Relaxed structures: NaLiTe

In NaLiTe, every Li atom was replaced by K, Ag or Au. Each began in the structure of NaLiTe, and the atoms and the lattice relaxed within its symmetry.

NaLiTe (F-43m), relaxed in AM05 (SIESTA):
{"group": "F-43m", "cell": {"a": 6.981}, "sites": [["Li", "4b", 0, 0, 0.5], ["Na", "4a", 0, 0, 0], ["Te", "4c", 0.25, 0.25, 0.25]]}

NaKTe (F-43m), relaxed in AM05 (SIESTA):
{"group": "F-43m", "cell": {"a": 7.797}, "sites": [["K", "4b", 0, 0, 0.5], ["Na", "4a", 0, 0, 0], ["Te", "4c", 0.25, 0.25, 0.25]]}

NaAgTe (F-43m), relaxed in PBEsol (VASP):
{"group": "F-43m", "cell": {"a": 6.794}, "sites": [["Ag", "4b", 0, 0, 0.5], ["Na", "4a", 0, 0, 0], ["Te", "4c", 0.25, 0.25, 0.25]]}

NaAgTe (F-43m), relaxed in AM05 (SIESTA):
{"group": "F-43m", "cell": {"a": 6.845}, "sites": [["Ag", "4b", 0, 0, 0.5], ["Na", "4a", 0, 0, 0], ["Te", "4c", 0.25, 0.25, 0.25]]}

NaAuTe (F-43m), unstable to distortion according to a learned potential, relaxed in PBEsol (VASP):
{"group": "F-43m", "cell": {"a": 6.708}, "sites": [["Au", "4b", 0, 0, 0.5], ["Na", "4a", 0, 0, 0], ["Te", "4c", 0.25, 0.25, 0.25]]}

NaAuTe (F-43m), unstable to distortion according to a learned potential, relaxed in AM05 (SIESTA):
{"group": "F-43m", "cell": {"a": 6.775}, "sites": [["Au", "4b", 0, 0, 0.5], ["Na", "4a", 0, 0, 0], ["Te", "4c", 0.25, 0.25, 0.25]]}
